Relaxed structures: In6GaAlP8

In In6GaAlP8, every P atom was replaced by As or Sb. Each began in the structure of In6GaAlP8, and the atoms and the lattice relaxed within its symmetry.

In6GaAlP8 (R3m), relaxed in PBEsol:
{"group": "R3m", "cell": {"a": 4.081, "c": 80.118}, "sites": [["Al", "3a", 0, 0, 0.5012], ["Ga", "3a", 0, 0, 0.2487], ["In", "3a", 0, 0, 0.1273], ["In", "3a", 0, 0, 0.375], ["In", "3a", 0, 0, 0.6226], ["In", "3a", 0, 0, 0.7511], ["In", "3a", 0, 0, 0.8749], ["In", "3a", 0, 0, 0.9988], ["P", "3a", 0, 0, 0.0956], ["P", "3a", 0, 0, 0.2194], ["P", "3a", 0, 0, 0.3433], ["P", "3a", 0, 0, 0.4718], ["P", "3a", 0, 0, 0.5908], ["P", "3a", 0, 0, 0.7195], ["P", "3a", 0, 0, 0.843], ["P", "3a", 0, 0, 0.9671]]}

In6GaAlAs8 (R3m), relaxed in PBEsol:
{"group": "R3m", "cell": {"a": 4.23, "c": 83.004}, "sites": [["Al", "3a", 0, 0, 0.5012], ["As", "3a", 0, 0, 0.0955], ["As", "3a", 0, 0, 0.2193], ["As", "3a", 0, 0, 0.3433], ["As", "3a", 0, 0, 0.4716], ["As", "3a", 0, 0, 0.5909], ["As", "3a", 0, 0, 0.7194], ["As", "3a", 0, 0, 0.843], ["As", "3a", 0, 0, 0.9672], ["Ga", "3a", 0, 0, 0.2488], ["In", "3a", 0, 0, 0.1272], ["In", "3a", 0, 0, 0.375], ["In", "3a", 0, 0, 0.6227], ["In", "3a", 0, 0, 0.7511], ["In", "3a", 0, 0, 0.8748], ["In", "3a", 0, 0, 0.9989]]}

In6GaAlSb8 (R3m), relaxed in PBEsol:
{"group": "R3m", "cell": {"a": 4.544, "c": 89.023}, "sites": [["Al", "3a", 0, 0, 0.4989], ["Ga", "3a", 0, 0, 0.7508], ["In", "3a", 0, 0, 0.0011], ["In", "3a", 0, 0, 0.1249], ["In", "3a", 0, 0, 0.2491], ["In", "3a", 0, 0, 0.3771], ["In", "3a", 0, 0, 0.6251], ["In", "3a", 0, 0, 0.8731], ["Sb", "3a", 0, 0, 0.0327], ["Sb", "3a", 0, 0, 0.1567], ["Sb", "3a", 0, 0, 0.2807], ["Sb", "3a", 0, 0, 0.4088], ["Sb", "3a", 0, 0, 0.5288], ["Sb", "3a", 0, 0, 0.6567], ["Sb", "3a", 0, 0, 0.7806], ["Sb", "3a", 0, 0, 0.9048]]}

In6GaAlAs8 (R3m), held on the lattice of In6GaAlP8, relaxed in r2SCAN:
{"group": "R3m", "cell": {"a": 4.097, "c": 80.493}, "sites": [["Al", "3a", 0, 0, 0.4985], ["As", "3a", 0, 0, 0.0329], ["As", "3a", 0, 0, 0.1571], ["As", "3a", 0, 0, 0.2805], ["As", "3a", 0, 0, 0.4094], ["As", "3a", 0, 0, 0.528], ["As", "3a", 0, 0, 0.6567], ["As", "3a", 0, 0, 0.7806], ["As", "3a", 0, 0, 0.9043], ["Ga", "3a", 0, 0, 0.7511], ["In", "3a", 0, 0, 0.0013], ["In", "3a", 0, 0, 0.1253], ["In", "3a", 0, 0, 0.2489], ["In", "3a", 0, 0, 0.3776], ["In", "3a", 0, 0, 0.6251], ["In", "3a", 0, 0, 0.8727]]}

In6GaAlAs8 (R3m), held on the lattice of In6GaAlP8, relaxed in PBEsol:
{"group": "R3m", "cell": {"a": 4.081, "c": 80.118}, "sites": [["Al", "3a", 0, 0, 0.5016], ["As", "3a", 0, 0, 0.0957], ["As", "3a", 0, 0, 0.2194], ["As", "3a", 0, 0, 0.3433], ["As", "3a", 0, 0, 0.472], ["As", "3a", 0, 0, 0.5906], ["As", "3a", 0, 0, 0.7195], ["As", "3a", 0, 0, 0.8429], ["As", "3a", 0, 0, 0.9671], ["Ga", "3a", 0, 0, 0.249], ["In", "3a", 0, 0, 0.1273], ["In", "3a", 0, 0, 0.3749], ["In", "3a", 0, 0, 0.6224], ["In", "3a", 0, 0, 0.7511], ["In", "3a", 0, 0, 0.8747], ["In", "3a", 0, 0, 0.9987]]}
